Relaxed structures: Nb5Ge2Sb

In Nb5Ge2Sb, one Sb atom in 4 was replaced by As or Cd. All runs used one cell of 32 atoms, in which the atoms and the lattice relaxed.

Nb5Ge2Sb (Fmmm), relaxed in r2SCAN:
{"group": "Fmmm", "cell": {"a": 9.637, "b": 9.638, "c": 12.131}, "sites": [["Ge", "8g", 0.1374, 0, 0.5], ["Ge", "8h", 0, 0.1374, 0], ["Nb", "8e", 0.25, 0.25, 0], ["Nb", "16m", 0, 0.1583, 0.353], ["Nb", "16n", 0.1583, 0, 0.147], ["Sb", "8f", 0.25, 0.25, 0.25]]}

Nb5Ge2Sb (Fmmm), relaxed in PBEsol:
{"group": "Fmmm", "cell": {"a": 9.57, "b": 9.571, "c": 12.04}, "sites": [["Ge", "8g", 0.1376, 0, 0], ["Ge", "8h", 0, 0.1376, 0.5], ["Nb", "8e", 0.25, 0.25, 0], ["Nb", "16m", 0, 0.1582, 0.1475], ["Nb", "16n", 0.1584, 0, 0.3526], ["Sb", "8f", 0.25, 0.25, 0.25]]}

Nb5Ge2Sb (started in Fmmm), relaxed in r2SCAN+SOC:
{"group": "I4/mcm", "cell": {"a": 6.814, "c": 12.134}, "sites": [["Ge", "8h", 0.1374, 0.3626, 0.5], ["Nb", "4c", 0, 0, 0], ["Nb", "16l", 0.1583, 0.3417, 0.147], ["Sb", "4a", 0, 0, 0.25]]}

Nb5Ge2Sb (Fmmm), relaxed in HSEsol:
{"group": "Fmmm", "cell": {"a": 9.528, "b": 9.531, "c": 11.989}, "sites": [["Ge", "8g", 0.137, 0, 0.5], ["Ge", "8h", 0, 0.137, 0], ["Nb", "8e", 0.25, 0.25, 0], ["Nb", "16m", 0, 0.1589, 0.3529], ["Nb", "16n", 0.1589, 0, 0.1472], ["Sb", "8f", 0.25, 0.25, 0.25]]}

Nb5Ge2Sb (Fmmm), relaxed in HSE06:
{"group": "Fmmm", "cell": {"a": 9.589, "b": 9.593, "c": 12.07}, "sites": [["Ge", "8g", 0.1372, 0, 0.5], ["Ge", "8h", 0, 0.1372, 0], ["Nb", "8e", 0.25, 0.25, 0], ["Nb", "16m", 0, 0.1586, 0.3529], ["Nb", "16n", 0.1587, 0, 0.1472], ["Sb", "8f", 0.25, 0.25, 0.25]]}

As substituting for Sb in Nb5Ge2Sb (Fmmm), 1 in 4, relaxed in r2SCAN:
{"group": "C222", "cell": {"a": 9.591, "b": 12.095, "c": 9.59}, "sites": [["As", "2a", 0, 0, 0], ["Ge", "4k", 0.25, 0.25, 0.1118], ["Ge", "4k", 0.25, 0.25, 0.3852], ["Ge", "8l", 0.1133, 0.2517, 0.751], ["Nb", "4g", 0, 0.2476, 0], ["Nb", "4h", 0, 0.25, 0.5], ["Nb", "8l", 0.089, 0.1004, 0.2426], ["Nb", "8l", 0.0919, 0.3973, 0.2489], ["Nb", "8l", 0.2421, 0.1, 0.9105], ["Nb", "8l", 0.2485, 0.1031, 0.5915], ["Sb", "2b", 0, 0.5, 0], ["Sb", "2c", 0, 0.5, 0.5], ["Sb", "2d", 0, 0, 0.5]]}

As substituting for Sb in Nb5Ge2Sb (Fmmm), 1 in 4, relaxed in PBEsol:
{"group": "C222", "cell": {"a": 9.523, "b": 12.01, "c": 9.523}, "sites": [["As", "2a", 0, 0, 0], ["Ge", "4k", 0.25, 0.25, 0.1116], ["Ge", "4k", 0.25, 0.25, 0.3854], ["Ge", "8l", 0.1132, 0.2518, 0.751], ["Nb", "4g", 0, 0.2477, 0], ["Nb", "4h", 0, 0.25, 0.5], ["Nb", "8l", 0.0888, 0.1002, 0.2426], ["Nb", "8l", 0.092, 0.3978, 0.249], ["Nb", "8l", 0.2421, 0.0997, 0.9106], ["Nb", "8l", 0.2486, 0.1026, 0.5916], ["Sb", "2b", 0, 0.5, 0], ["Sb", "2c", 0, 0.5, 0.5], ["Sb", "2d", 0, 0, 0.5]]}

As substituting for Sb in Nb5Ge2Sb (Fmmm), 1 in 4, relaxed in r2SCAN+SOC:
{"group": "C222", "cell": {"a": 9.59, "b": 12.097, "c": 9.589}, "sites": [["As", "2a", 0, 0, 0], ["Ge", "4k", 0.25, 0.25, 0.1118], ["Ge", "4k", 0.25, 0.25, 0.3852], ["Ge", "8l", 0.1133, 0.2517, 0.751], ["Nb", "4g", 0, 0.2476, 0], ["Nb", "4h", 0, 0.25, 0.5], ["Nb", "8l", 0.089, 0.1004, 0.2426], ["Nb", "8l", 0.0919, 0.3973, 0.2489], ["Nb", "8l", 0.2421, 0.1, 0.9105], ["Nb", "8l", 0.2485, 0.103, 0.5915], ["Sb", "2b", 0, 0.5, 0], ["Sb", "2c", 0, 0.5, 0.5], ["Sb", "2d", 0, 0, 0.5]]}

As substituting for Sb in Nb5Ge2Sb (Fmmm), 1 in 4, relaxed in HSEsol:
{"group": "C222", "cell": {"a": 9.485, "b": 11.953, "c": 9.483}, "sites": [["As", "2a", 0, 0, 0], ["Ge", "4k", 0.25, 0.25, 0.1122], ["Ge", "4k", 0.25, 0.25, 0.3849], ["Ge", "8l", 0.1137, 0.2516, 0.751], ["Nb", "4g", 0, 0.2474, 0], ["Nb", "4h", 0, 0.25, 0.5], ["Nb", "8l", 0.0886, 0.1003, 0.2427], ["Nb", "8l", 0.0913, 0.3973, 0.2489], ["Nb", "8l", 0.2423, 0.1, 0.9111], ["Nb", "8l", 0.2486, 0.1029, 0.5909], ["Sb", "2b", 0, 0.5, 0], ["Sb", "2c", 0, 0.5, 0.5], ["Sb", "2d", 0, 0, 0.5]]}

As substituting for Sb in Nb5Ge2Sb (Fmmm), 1 in 4, relaxed in HSE06:
{"group": "C222", "cell": {"a": 9.546, "b": 12.034, "c": 9.544}, "sites": [["As", "2a", 0, 0, 0], ["Ge", "4k", 0.25, 0.25, 0.1119], ["Ge", "4k", 0.25, 0.25, 0.385], ["Ge", "8l", 0.1135, 0.2516, 0.751], ["Nb", "4g", 0, 0.2473, 0], ["Nb", "4h", 0, 0.25, 0.5], ["Nb", "8l", 0.0889, 0.1002, 0.2426], ["Nb", "8l", 0.0915, 0.3972, 0.2489], ["Nb", "8l", 0.2421, 0.0999, 0.9108], ["Nb", "8l", 0.2485, 0.103, 0.5911], ["Sb", "2b", 0, 0.5, 0], ["Sb", "2c", 0, 0.5, 0.5], ["Sb", "2d", 0, 0, 0.5]]}

Cd substituting for Sb in Nb5Ge2Sb (Fmmm), 1 in 4, relaxed in r2SCAN:
{"group": "C222", "cell": {"a": 9.633, "b": 12.129, "c": 9.632}, "sites": [["Cd", "2a", 0, 0, 0], ["Ge", "4k", 0.25, 0.25, 0.1122], ["Ge", "4k", 0.25, 0.25, 0.3856], ["Ge", "8l", 0.1133, 0.2489, 0.7506], ["Nb", "4g", 0, 0.248, 0], ["Nb", "4h", 0, 0.2497, 0.5], ["Nb", "8l", 0.09, 0.3968, 0.2498], ["Nb", "8l", 0.0918, 0.1015, 0.2505], ["Nb", "8l", 0.2492, 0.3982, 0.9086], ["Nb", "8l", 0.2499, 0.3969, 0.5903], ["Sb", "2b", 0, 0.5, 0], ["Sb", "2c", 0, 0.5, 0.5], ["Sb", "2d", 0, 0, 0.5]]}

Cd substituting for Sb in Nb5Ge2Sb (Fmmm), 1 in 4, relaxed in PBEsol:
{"group": "C222", "cell": {"a": 9.568, "b": 12.033, "c": 9.565}, "sites": [["Cd", "2a", 0, 0, 0], ["Ge", "4k", 0.25, 0.25, 0.1117], ["Ge", "4k", 0.25, 0.25, 0.3861], ["Ge", "8l", 0.1129, 0.2489, 0.7506], ["Nb", "4g", 0, 0.2473, 0], ["Nb", "4h", 0, 0.2498, 0.5], ["Nb", "8l", 0.0902, 0.3971, 0.2498], ["Nb", "8l", 0.0922, 0.1011, 0.2506], ["Nb", "8l", 0.249, 0.3986, 0.9083], ["Nb", "8l", 0.2499, 0.3973, 0.5907], ["Sb", "2b", 0, 0.5, 0], ["Sb", "2c", 0, 0.5, 0.5], ["Sb", "2d", 0, 0, 0.5]]}

Cd substituting for Sb in Nb5Ge2Sb (Fmmm), 1 in 4, relaxed in r2SCAN+SOC:
{"group": "C222", "cell": {"a": 9.631, "b": 12.133, "c": 9.629}, "sites": [["Cd", "2a", 0, 0, 0], ["Ge", "4k", 0.25, 0.25, 0.1122], ["Ge", "4k", 0.25, 0.25, 0.3857], ["Ge", "8l", 0.1133, 0.249, 0.7506], ["Nb", "4g", 0, 0.248, 0], ["Nb", "4h", 0, 0.2498, 0.5], ["Nb", "8l", 0.0901, 0.3968, 0.2498], ["Nb", "8l", 0.0917, 0.1016, 0.2505], ["Nb", "8l", 0.2492, 0.3982, 0.9087], ["Nb", "8l", 0.2499, 0.3969, 0.5904], ["Sb", "2b", 0, 0.5, 0], ["Sb", "2c", 0, 0.5, 0.5], ["Sb", "2d", 0, 0, 0.5]]}

Cd substituting for Sb in Nb5Ge2Sb (Fmmm), 1 in 4, relaxed in HSEsol:
{"group": "C222", "cell": {"a": 9.526, "b": 11.984, "c": 9.527}, "sites": [["Cd", "2a", 0, 0, 0], ["Ge", "4k", 0.25, 0.25, 0.1126], ["Ge", "4k", 0.25, 0.25, 0.3851], ["Ge", "8l", 0.1137, 0.2488, 0.7506], ["Nb", "4g", 0, 0.2484, 0], ["Nb", "4h", 0, 0.2498, 0.5], ["Nb", "8l", 0.0894, 0.397, 0.2499], ["Nb", "8l", 0.0914, 0.1013, 0.2508], ["Nb", "8l", 0.2488, 0.3983, 0.9091], ["Nb", "8l", 0.2498, 0.3971, 0.5897], ["Sb", "2b", 0, 0.5, 0], ["Sb", "2c", 0, 0.5, 0.5], ["Sb", "2d", 0, 0, 0.5]]}

Cd substituting for Sb in Nb5Ge2Sb (Fmmm), 1 in 4, relaxed in HSE06:
{"group": "C222", "cell": {"a": 9.587, "b": 12.072, "c": 9.588}, "sites": [["Cd", "2a", 0, 0, 0], ["Ge", "4k", 0.25, 0.25, 0.1125], ["Ge", "4k", 0.25, 0.25, 0.3853], ["Ge", "8l", 0.1136, 0.2488, 0.7506], ["Nb", "4g", 0, 0.2487, 0], ["Nb", "4h", 0, 0.2498, 0.5], ["Nb", "8l", 0.0895, 0.397, 0.2499], ["Nb", "8l", 0.0914, 0.1014, 0.251], ["Nb", "8l", 0.2487, 0.3983, 0.909], ["Nb", "8l", 0.2498, 0.3971, 0.5898], ["Sb", "2b", 0, 0.5, 0], ["Sb", "2c", 0, 0.5, 0.5], ["Sb", "2d", 0, 0, 0.5]]}
